Monoclinic Sr2Co3O5 from first principles

The starting structure is that of Sr2Cu3O5 (Cmmm), with Cu replaced by Co.

Method
VASP relaxed the atoms and the lattice in PBE+U, with PBE PAW potentials (O, Co, Sr_sv), a 520 eV cutoff, Gaussian smearing of 0.05 eV, U = 3.32 eV on Co d and 4×4×3 k-points along the computed cell's own vectors. r2SCAN was run once at that geometry, with no U, from the same starting spins. The spins are collinear and spin–orbit coupling is left out, so no moment has an orbital part. An atom's moment is the part within a sphere round it, so the atoms' moments needn't add up to the cell's. In a test, such moments on V to Ni lay typically 0.2 to 0.4 μB from measured ordered moments. In a test, a search of spin orders like the one below ended with antiparallel spins for three in four known antiferromagnets, and with parallel ones for seven in eight ferromagnets.

Computing times, on virtual CPUs of a shared Intel Xeon server
Method | k-points | Work | Runs | Total CPU time
PBE+U (VASP) | 4×4×3 | 1 cell of 20 atoms, relaxed | 20 | 23 h
r2SCAN (VASP) | 4×4×3 | 1 cell of 20 atoms, fixed geometry | 1 | 80 min
A total includes any relaxation, mostly from another method's geometry, and further runs for band edges, spin states, other properties or references, whose cells and meshes can differ.

The PBE+U formation energy is against the pure elements, each relaxed by the same method but with no U on Co. It includes the fitted corrections of Wang et al. (2021) that the Materials Project uses: −0.687 eV for each O and −1.638 eV for each Co. In a test on known compounds, such values lay typically 0.05 eV per atom from measured enthalpies, and over 0.18 in one case of ten. It doesn't show whether the crystal is stable against other compounds.

Structure
The crystal is monoclinic, C2/m (No. 12), with a = 8.061 Å, b = 7.024 Å, c = 10.068 Å, β = 101.4°. These and the sites are of the conventional cell, and the computed one has 20 atoms.

Element | Site | Position | Spin moment in PBE+U (μB) | Spin moment in r2SCAN (μB)
O | 4i | 0.1488, 0, 0.5952 | −0.06 | −0.12
O | 4i | 0.3533, 0, 0.4013 | 0.06 | 0.12
O | 4i | 0.0542, 0, 0.2006 | −0.01 | −0.01
O | 4i | 0.5548, 0, 0.1989 | −0.02 | 0.00
O | 4i | 0.2482, 0, 0.0006 | 0.00 | 0.01
Co | 4i | 0.3979, 0, 0.6002 | 2.60 | 2.52
Co | 4i | 0.1001, 0, 0.3972 | −2.59 | −2.52
Co | 2a | 0, 0, 0 | 2.54 | 2.47
Sr | 8j | 0.3076, 0.2506, 0.2020 | 0.00 | 0.00
Co | 2b | 0, 1/2, 0 | −2.54 | −2.48

Results
Property | Method and value
Net spin moment of the 20-atom cell | PBE+U gives 0.00 μB, r2SCAN gives 0.00 μB
Formation energy | PBE+U gives −1.939 eV/atom
Volume | PBE+U gives 13.97 Å³ per atom

In PBE+U the state given has antiparallel spins that cancel, and a gap at the computed k-points. Its spins started with sizes of 4 μB on Co. The cell was doubled to hold this order. The crystal was first relaxed from a start with parallel spins, and two other patterns of signs were then tried at that geometry. The lower lay 93 meV per atom of Co below the first state, so it was relaxed in its turn and is the one given. The first had parallel spins, with a net moment of 16.50 μB for this cell. An order that wasn't tried may lie lower. The relaxation kept the symmetry of the atoms and their starting spins. Any distortions of under 0.02 Å were then averaged out. The crystal started in the space group Cmmm and ended in C2/m. That change may belong to this one state at 0 K, and need not be seen in a sample.